Relaxed structures: SiC

Hydrostatic pressure was applied to SiC. The atoms and the lattice relaxed at each pressure.

SiC (R3m), at 1.5 GPa, relaxed in LDA (VASP):
{"group": "R3m", "cell": {"a": 3.061, "c": 60.05}, "sites": [["C", "3a", 0, 0, 0.0938], ["C", "3a", 0, 0, 0.2605], ["C", "3a", 0, 0, 0.3439], ["C", "3a", 0, 0, 0.4688], ["C", "3a", 0, 0, 0.5522], ["C", "3a", 0, 0, 0.7188], ["C", "3a", 0, 0, 0.8437], ["C", "3a", 0, 0, 0.9687], ["Si", "3a", 0, 0, 0.0001], ["Si", "3a", 0, 0, 0.1251], ["Si", "3a", 0, 0, 0.2917], ["Si", "3a", 0, 0, 0.3751], ["Si", "3a", 0, 0, 0.5], ["Si", "3a", 0, 0, 0.5834], ["Si", "3a", 0, 0, 0.7501], ["Si", "3a", 0, 0, 0.8751]]}

SiC (R3m), at 3 GPa, relaxed in LDA (VASP):
{"group": "R3m", "cell": {"a": 3.054, "c": 59.922}, "sites": [["C", "3a", 0, 0, 0.0938], ["C", "3a", 0, 0, 0.2605], ["C", "3a", 0, 0, 0.3439], ["C", "3a", 0, 0, 0.4688], ["C", "3a", 0, 0, 0.5522], ["C", "3a", 0, 0, 0.7188], ["C", "3a", 0, 0, 0.8437], ["C", "3a", 0, 0, 0.9687], ["Si", "3a", 0, 0, 0.0001], ["Si", "3a", 0, 0, 0.1251], ["Si", "3a", 0, 0, 0.2917], ["Si", "3a", 0, 0, 0.3751], ["Si", "3a", 0, 0, 0.5], ["Si", "3a", 0, 0, 0.5834], ["Si", "3a", 0, 0, 0.7501], ["Si", "3a", 0, 0, 0.8751]]}

SiC (R3m), at 6 GPa, relaxed in LDA (VASP):
{"group": "R3m", "cell": {"a": 3.042, "c": 59.677}, "sites": [["C", "3a", 0, 0, 0.0313], ["C", "3a", 0, 0, 0.1563], ["C", "3a", 0, 0, 0.2812], ["C", "3a", 0, 0, 0.4478], ["C", "3a", 0, 0, 0.5312], ["C", "3a", 0, 0, 0.6561], ["C", "3a", 0, 0, 0.7395], ["C", "3a", 0, 0, 0.9062], ["Si", "3a", 0, 0, 0.1249], ["Si", "3a", 0, 0, 0.2499], ["Si", "3a", 0, 0, 0.4166], ["Si", "3a", 0, 0, 0.5], ["Si", "3a", 0, 0, 0.6249], ["Si", "3a", 0, 0, 0.7083], ["Si", "3a", 0, 0, 0.8749], ["Si", "3a", 0, 0, 0.9999]]}
